Relaxed structures: Cu2CdGeSe2Te2

In Cu2CdGeSe2Te2, one Te atom in 8 was replaced by As, Br or Bi. All runs used one cell of 32 atoms, in which the atoms and the lattice relaxed.

Cu2CdGeSe2Te2 (Fmm2), relaxed in HSE06 (our DFT code):
{"group": "Fmm2", "cell": {"a": 8.444, "b": 8.547, "c": 11.565}, "sites": [["Cd", "4a", 0, 0, 0.7716], ["Cu", "8b", 0.25, 0.25, 0.4994], ["Ge", "4a", 0, 0, 0.2677], ["Se", "8d", 0.2268, 0, 0.3953], ["Te", "8c", 0, 0.2357, 0.1272]]}

Cu2CdGeSe2Te2 (Fmm2), relaxed in LDA (CP2K):
{"group": "Fmm2", "cell": {"a": 8.321, "b": 8.355, "c": 11.418}, "sites": [["Cd", "4a", 0, 0, 0.7733], ["Cu", "8b", 0.25, 0.25, 0.4987], ["Ge", "4a", 0, 0, 0.268], ["Se", "8d", 0.2305, 0, 0.3986], ["Te", "8c", 0, 0.2387, 0.1236]]}

As substituting for Te in Cu2CdGeSe2Te2 (Fmm2), 1 in 8, relaxed in r2SCAN (our DFT code):
32
Lattice="0 8.4625 0.0185 8.3429 4.2439 5.7694 8.3429 4.2186 -5.7509" pbc="T T T"
Te 8.346 6.243 -4.308
Te 8.32 10.676 -4.305
Cd 4.171 4.03 -2.751
Ge 4.171 8.601 -2.794
Ge 8.352 4.229 -2.656
Ge 12.514 8.458 -2.653
Cd 8.343 8.457 -2.579
Cd 12.514 12.696 -2.563
Se 1.928 4.247 -1.199
Se 6.415 4.247 -1.199
Se 2.288 8.489 -1.202
Se 6.055 8.489 -1.202
Se 10.614 8.432 -1.138
Se 14.415 8.432 -1.138
Se 10.261 12.693 -1.114
Se 14.768 12.693 -1.114
Cu 2.083 2.129 -0.028
Cu 2.077 6.368 -0.023
Cu 6.265 6.368 -0.023
Cu 6.26 10.592 -0.01
Cu 10.455 10.559 0.025
Cu 14.574 10.559 0.025
Cu 10.565 6.313 0.124
Cu 14.463 14.776 0.143
Te 4.171 2.228 1.441
Te 4.171 6.266 1.449
Te 8.366 6.457 1.446
As 12.514 14.695 1.448
Te 8.34 10.487 1.462
Te 12.514 10.676 1.514
Ge 8.334 8.473 3.113
Cd 8.342 4.238 3.172

As substituting for Te in Cu2CdGeSe2Te2 (Fmm2), 1 in 8, relaxed in PBEsol (our DFT code):
32
Lattice="0 8.3779 0.0174 8.286 4.2007 5.7302 8.286 4.1771 -5.7128" pbc="T T T"
Te 8.287 6.193 -4.295
Te 8.27 10.555 -4.296
Ge 4.143 8.523 -2.779
Cd 4.143 3.986 -2.721
Cd 8.288 8.373 -2.564
Ge 12.429 8.373 -2.635
Ge 8.3 12.562 -2.619
Cd 12.429 12.566 -2.544
Se 1.934 4.202 -1.175
Se 6.352 4.202 -1.175
Se 2.257 8.403 -1.18
Se 6.029 8.403 -1.18
Se 10.521 8.349 -1.112
Se 14.337 8.349 -1.112
Se 10.213 12.57 -1.081
Se 14.645 12.57 -1.081
Cu 2.068 2.107 -0.029
Cu 2.066 6.303 -0.029
Cu 6.22 6.303 -0.029
Cu 6.218 10.485 -0.011
Cu 10.386 10.453 0.023
Cu 14.472 10.453 0.023
Cu 10.478 6.259 0.112
Cu 14.38 14.637 0.13
Te 4.143 2.189 1.416
Te 4.143 6.216 1.421
Te 8.302 6.378 1.417
Te 8.285 10.394 1.435
As 12.429 14.565 1.407
Te 12.429 10.552 1.495
Cd 8.284 4.196 3.149
Ge 8.272 8.385 3.094

As substituting for Te in Cu2CdGeSe2Te2 (Fmm2), 1 in 8, relaxed in HSE06 (our DFT code):
32
Lattice="0 8.5194 0.0181 8.3086 4.272 5.8156 8.3086 4.2474 -5.7974" pbc="T T T"
Te 8.311 6.265 -4.312
Te 8.258 10.758 -4.3
Cd 4.154 4.097 -2.769
Ge 4.154 8.643 -2.796
Ge 8.307 4.262 -2.679
Ge 12.463 8.513 -2.683
Cd 8.301 8.5 -2.615
Cd 12.463 12.789 -2.606
Se 1.905 4.276 -1.217
Se 6.403 4.276 -1.217
Se 2.287 8.543 -1.222
Se 6.022 8.543 -1.222
Se 10.58 8.492 -1.179
Se 14.345 8.492 -1.179
Se 10.204 12.77 -1.159
Se 14.722 12.77 -1.159
Cu 2.073 2.14 -0.035
Cu 2.055 6.41 -0.019
Cu 6.253 6.41 -0.019
Cu 10.412 10.627 0.015
Cu 14.514 10.627 0.015
Cu 6.236 10.659 -0.017
Cu 10.541 6.358 0.093
Cu 14.385 14.878 0.111
Te 4.154 2.261 1.483
Te 4.154 6.296 1.495
Te 8.36 6.51 1.497
Te 8.307 10.537 1.504
Te 12.463 10.774 1.547
As 12.463 14.797 1.521
Ge 8.31 8.534 3.136
Cd 8.317 12.772 3.201

As substituting for Te in Cu2CdGeSe2Te2 (Fmm2), 1 in 8, relaxed in LDA (CP2K):
32
Lattice="0 8.3282 0.0186 8.2131 4.1767 5.7205 8.2131 4.1515 -5.7019" pbc="T T T"
Te 8.216 6.15 -4.277
Te 8.196 10.497 -4.276
Ge 4.107 8.473 -2.769
Cd 4.107 3.96 -2.72
Cd 8.218 8.322 -2.558
Ge 12.32 8.323 -2.62
Ge 8.227 12.487 -2.607
Cd 12.32 12.489 -2.542
Se 1.917 4.18 -1.177
Se 6.296 4.18 -1.177
Se 2.24 8.355 -1.18
Se 5.973 8.355 -1.18
Se 10.432 8.296 -1.108
Se 14.207 8.296 -1.108
Se 10.121 12.494 -1.082
Se 14.518 12.494 -1.082
Cu 2.052 2.097 -0.039
Cu 2.047 6.268 -0.039
Cu 6.166 6.268 -0.039
Cu 6.162 10.425 -0.02
Cu 10.293 10.391 0.015
Cu 14.347 10.391 0.015
Cu 10.391 6.219 0.107
Cu 14.248 14.547 0.126
Te 4.107 2.183 1.425
Te 4.107 6.172 1.428
Te 8.23 6.346 1.426
Te 8.21 10.327 1.444
As 12.32 14.472 1.423
Te 12.32 10.496 1.501
Cd 8.208 4.171 3.144
Ge 8.2 8.336 3.095

Br substituting for Te in Cu2CdGeSe2Te2 (Fmm2), 1 in 8, relaxed in r2SCAN (our DFT code):
32
Lattice="0 8.4134 -0.129 8.3083 4.1185 5.8455 8.3083 4.2949 -5.9744" pbc="T T T"
Te 8.185 10.58 -4.59
Te 8.266 6.246 -4.475
Ge 8.285 12.612 -2.96
Cd 4.154 4.395 -2.915
Ge 12.462 8.479 -2.885
Cd 12.462 12.664 -2.91
Cd 8.179 8.451 -2.738
Ge 4.154 8.817 -2.617
Se 10.518 8.566 -1.423
Se 14.406 8.566 -1.423
Se 10.205 12.658 -1.432
Se 14.72 12.658 -1.432
Se 1.96 4.057 -1.338
Se 6.348 4.057 -1.338
Se 2.21 8.212 -1.15
Se 6.098 8.212 -1.15
Cu 14.604 14.861 -0.458
Cu 10.321 6.448 -0.329
Cu 6.272 10.393 -0.127
Cu 10.435 10.613 -0.109
Cu 14.489 10.613 -0.109
Cu 2.036 1.98 0.002
Cu 2.007 6.076 -0.005
Cu 6.302 6.076 -0.005
Br 12.462 6.552 0.971
Te 4.154 2.154 1.445
Te 4.154 6.134 1.373
Te 8.432 6.285 1.384
Te 8.351 10.364 1.37
Te 12.462 10.855 1.412
Ge 8.332 8.317 3.015
Cd 8.437 12.57 3.107

Br substituting for Te in Cu2CdGeSe2Te2 (Fmm2), 1 in 8, relaxed in PBEsol (our DFT code):
32
Lattice="0 8.3305 -0.1247 8.2445 4.0802 5.7994 8.2445 4.2503 -5.924" pbc="T T T"
Te 8.125 10.463 -4.569
Te 8.206 6.201 -4.458
Cd 4.122 4.366 -2.868
Ge 12.367 8.393 -2.86
Ge 8.228 12.491 -2.932
Cd 12.367 12.542 -2.882
Cd 8.126 8.371 -2.715
Ge 4.122 8.764 -2.607
Se 10.423 8.48 -1.382
Se 14.311 8.48 -1.382
Se 10.151 12.534 -1.392
Se 14.582 12.534 -1.392
Se 1.959 4.006 -1.307
Se 6.286 4.006 -1.307
Se 2.185 8.122 -1.139
Se 6.06 8.122 -1.139
Cu 14.467 14.711 -0.43
Cu 10.266 6.38 -0.306
Cu 6.224 10.283 -0.139
Cu 10.357 10.51 -0.106
Cu 14.377 10.51 -0.106
Cu 2.02 1.952 -0.014
Cu 1.994 6.009 -0.01
Cu 6.251 6.009 -0.01
Br 12.367 6.478 0.988
Te 4.122 6.091 1.344
Te 8.283 10.281 1.341
Te 4.122 2.12 1.407
Te 8.364 6.213 1.355
Te 12.367 10.751 1.401
Ge 8.261 8.24 2.992
Cd 8.363 12.451 3.084

Br substituting for Te in Cu2CdGeSe2Te2 (Fmm2), 1 in 8, relaxed in HSE06 (our DFT code):
32
Lattice="0 8.53 -0.0658 8.381 4.2192 5.8292 8.381 4.3108 -5.8951" pbc="T T T"
Te 8.356 6.3 -4.386
Te 8.291 10.76 -4.433
Cd 4.191 4.419 -2.764
Ge 12.572 8.565 -2.812
Ge 8.369 12.803 -2.837
Cd 12.572 12.821 -2.81
Cd 8.328 8.537 -2.692
Ge 4.191 8.625 -2.655
Se 1.935 4.187 -1.294
Se 6.446 4.187 -1.294
Se 10.66 8.608 -1.341
Se 14.483 8.608 -1.341
Se 10.283 12.817 -1.343
Se 14.86 12.817 -1.343
Se 2.231 8.43 -1.161
Se 6.15 8.43 -1.161
Cu 14.7 15.018 -0.272
Cu 10.443 6.488 -0.206
Cu 6.311 10.603 -0.057
Cu 10.483 10.709 -0.08
Cu 14.66 10.709 -0.08
Cu 2.07 2.073 0.009
Cu 2.033 6.27 0.01
Cu 6.348 6.27 0.01
Br 12.572 6.508 1.278
Te 4.191 6.244 1.431
Te 8.406 10.519 1.443
Te 12.572 10.857 1.397
Te 4.191 2.232 1.473
Te 8.471 6.45 1.463
Ge 8.393 8.492 3.058
Cd 8.434 12.756 3.137

Br substituting for Te in Cu2CdGeSe2Te2 (Fmm2), 1 in 8, relaxed in LDA (CP2K):
32
Lattice="0 8.2819 -0.1231 8.1786 4.0573 5.7849 8.1786 4.2246 -5.9079" pbc="T T T"
Te 8.057 10.411 -4.546
Te 8.143 6.157 -4.437
Cd 4.089 4.334 -2.854
Ge 8.161 12.417 -2.915
Cd 12.268 12.468 -2.871
Ge 12.268 8.345 -2.842
Cd 8.066 8.323 -2.712
Ge 4.089 8.706 -2.601
Se 10.343 8.425 -1.377
Se 14.193 8.425 -1.377
Se 10.067 12.458 -1.39
Se 14.468 12.458 -1.39
Se 1.941 3.988 -1.302
Se 6.238 3.988 -1.302
Se 2.17 8.079 -1.143
Se 6.009 8.079 -1.143
Cu 14.344 14.619 -0.429
Cu 10.192 6.338 -0.306
Cu 6.172 10.227 -0.148
Cu 10.271 10.446 -0.116
Cu 14.265 10.446 -0.116
Cu 2.007 1.945 -0.025
Cu 1.978 5.984 -0.017
Cu 6.201 5.984 -0.017
Br 12.268 6.426 0.995
Te 8.214 10.215 1.347
Te 4.089 2.115 1.415
Te 4.089 6.05 1.354
Te 8.301 6.186 1.362
Te 12.268 10.685 1.4
Ge 8.196 8.193 2.993
Cd 8.291 12.38 3.073

Bi substituting for Te in Cu2CdGeSe2Te2 (Fmm2), 1 in 8, relaxed in r2SCAN (our DFT code):
32
Lattice="0 8.5289 0.0033 8.3717 4.2667 5.8142 8.3717 4.2622 -5.8109" pbc="T T T"
Te 8.364 6.258 -4.347
Te 8.325 10.727 -4.333
Ge 12.557 8.533 -2.719
Ge 4.186 8.618 -2.736
Ge 8.341 12.77 -2.685
Cd 4.186 4.214 -2.622
Cd 8.319 8.476 -2.625
Cd 12.557 12.803 -2.634
Se 2.286 8.505 -1.162
Se 6.086 8.505 -1.162
Se 10.633 8.592 -1.215
Se 14.482 8.592 -1.215
Se 10.281 12.79 -1.195
Se 14.834 12.79 -1.195
Se 1.907 4.25 -1.142
Se 6.465 4.25 -1.142
Cu 10.37 6.439 -0.158
Cu 14.745 14.968 -0.154
Cu 2.086 2.103 -0.001
Cu 2.066 6.383 0.02
Cu 6.306 6.383 0.02
Cu 6.285 10.632 0.002
Cu 10.5 10.695 0.043
Cu 14.615 10.695 0.043
Bi 12.557 14.922 1.313
Te 4.186 2.239 1.457
Te 4.186 6.304 1.455
Te 8.418 6.465 1.478
Te 8.38 10.525 1.467
Te 12.557 10.768 1.55
Ge 8.403 8.508 3.126
Cd 8.425 12.742 3.189

Bi substituting for Te in Cu2CdGeSe2Te2 (Fmm2), 1 in 8, relaxed in PBEsol (our DFT code):
32
Lattice="0 8.4391 0.0008 8.3045 4.2201 5.7821 8.3045 4.2191 -5.7814" pbc="T T T"
Te 8.294 6.202 -4.342
Te 8.263 10.592 -4.33
Ge 12.457 8.448 -2.71
Ge 4.152 8.532 -2.725
Ge 8.278 12.628 -2.676
Cd 4.152 4.164 -2.595
Cd 8.253 8.38 -2.612
Cd 12.457 12.669 -2.617
Se 10.528 8.519 -1.195
Se 14.386 8.519 -1.195
Se 10.22 12.667 -1.167
Se 14.694 12.667 -1.167
Se 1.912 4.198 -1.12
Se 6.392 4.198 -1.12
Se 2.253 8.413 -1.143
Se 6.052 8.413 -1.143
Cu 10.276 6.389 -0.169
Cu 14.638 14.829 -0.168
Cu 2.069 2.077 0
Cu 2.051 6.31 0.012
Cu 6.254 6.31 0.012
Cu 6.236 10.516 0.001
Cu 10.42 10.594 0.039
Cu 14.494 10.594 0.039
Bi 12.457 6.333 1.276
Te 4.152 2.198 1.434
Te 4.152 6.257 1.427
Te 8.315 10.422 1.44
Te 8.346 6.372 1.451
Te 12.457 10.632 1.531
Ge 8.331 8.409 3.105
Cd 8.356 12.6 3.17

Bi substituting for Te in Cu2CdGeSe2Te2 (Fmm2), 1 in 8, relaxed in HSE06 (our DFT code):
32
Lattice="0 8.5868 0.0019 8.3503 4.2947 5.8478 8.3503 4.2921 -5.8459" pbc="T T T"
Te 8.345 6.289 -4.335
Te 8.26 10.82 -4.321
Ge 8.312 4.276 -2.704
Cd 8.293 8.537 -2.65
Ge 12.525 8.598 -2.743
Ge 4.175 8.667 -2.738
Cd 12.525 12.893 -2.682
Cd 4.175 4.261 -2.645
Se 10.622 8.645 -1.251
Se 14.429 8.645 -1.251
Se 1.886 4.287 -1.164
Se 6.464 4.287 -1.164
Se 2.288 8.562 -1.18
Se 6.062 8.562 -1.18
Se 10.243 12.861 -1.238
Se 14.808 12.861 -1.238
Cu 10.354 6.47 -0.204
Cu 14.697 15.057 -0.202
Cu 2.079 2.118 -0.01
Cu 2.037 6.43 0.031
Cu 6.314 6.43 0.031
Cu 6.271 10.705 -0.008
Cu 10.473 10.759 0.046
Cu 14.578 10.759 0.046
Bi 12.525 15.01 1.364
Te 4.175 2.278 1.497
Te 4.175 6.332 1.487
Te 8.44 6.528 1.525
Te 8.356 10.584 1.513
Te 12.525 10.857 1.589
Ge 8.389 8.57 3.143
Cd 8.408 12.832 3.198

Bi substituting for Te in Cu2CdGeSe2Te2 (Fmm2), 1 in 8, relaxed in LDA (CP2K):
32
Lattice="0 8.3884 0.0023 8.2389 4.1957 5.7661 8.2389 4.1927 -5.7638" pbc="T T T"
Te 8.231 6.162 -4.32
Te 8.195 10.541 -4.31
Ge 12.358 8.397 -2.691
Ge 4.119 8.47 -2.709
Ge 8.214 12.557 -2.659
Cd 4.119 4.141 -2.596
Cd 8.195 8.338 -2.608
Cd 12.358 12.591 -2.612
Se 10.447 8.458 -1.19
Se 14.269 8.458 -1.19
Se 10.139 12.584 -1.165
Se 14.578 12.584 -1.165
Se 1.895 4.179 -1.123
Se 6.343 4.179 -1.123
Se 2.235 8.367 -1.145
Se 6.004 8.367 -1.145
Cu 10.221 6.337 -0.156
Cu 14.496 14.725 -0.154
Cu 2.053 2.07 -0.012
Cu 2.033 6.278 0
Cu 6.206 6.278 0
Cu 6.186 10.459 -0.01
Cu 10.333 10.52 0.026
Cu 14.384 10.52 0.026
Bi 12.358 14.668 1.317
Te 4.119 2.194 1.439
Te 4.119 6.211 1.431
Te 8.247 10.358 1.446
Te 8.283 6.348 1.454
Te 12.358 10.576 1.527
Ge 8.263 8.364 3.105
Cd 8.283 12.534 3.158
